Computed properties of Fe3Ag (Pm-3m)

Fe3Ag was derived from Ag (Fm-3m) by replacing 75% of the Ag by Fe in an ordered pattern.

How was it computed?
The geometry is from PBEsol (VASP, 450 eV cutoff) under symmetry constraints. Single-point runs followed with r2SCAN (GPAW). Values from the machine-learned potential MACE-MPA-0 follow a separate relaxation.

Computing times, on virtual CPUs of a shared server
Method | k-points | One run
PBEsol (VASP) | 9×9×9 | not given
r2SCAN (GPAW) | 9×9×9 | 2.5 min on 2 CPUs
MACE-MPA-0 | n/a | under 1 s on 1 CPU
One run is the wall time to compute the 4-atom cell from scratch, at fixed geometry with those k-points, plus any analysis of its bands, orbitals and charges, which differs between methods.

The plasma energy is the unscreened one, from the bands' slopes on the Fermi surface, which was sampled on a fine grid of its own, and not on the k-mesh. It is not the plasmon's energy, which is shifted by transitions between bands. Among metals that have been measured, Drude fits to optical data mostly come within 10% of such values for simple and noble metals. They are up to about 40% lower for transition metals and their compounds, and lower still for strongly correlated ones. Bulk Fe3Ag was computed with parallel spins. At its relaxed geometry under PBEsol, the lower of two antiparallel starts ends about 80 meV per magnetic atom higher, and no other order was tried.

Where are the atoms?
{"space_group": "Pm-3m (No. 221)", "abc_angstrom": [3.692, 3.692, 3.692], "angles": [90, 90, 90], "sites": [["Fe", "3d", 0, 0, 0.5], ["Ag", "1b", 0.5, 0.5, 0.5]]}

What does the calculation predict?
Property | PBEsol | MACE-MPA-0 | r2SCAN
Formation energy (eV/atom) | 0.354 | 0.344 | n/a
Spin moment per atom (μB) | 1.88 | n/a | 2.09
Volume per atom (Å³) | 12.58 | 13.47 | n/a
Drude plasma energy (mean over directions), in eV | 6.04 | n/a | n/a

It has no band gap in PBEsol, and the states at the Fermi level are mainly Fe d.

What is known of its stability?
At 0 K, PBEsol finds no imaginary vibration at the zone centre. In PBEsol it is unstable against its elements.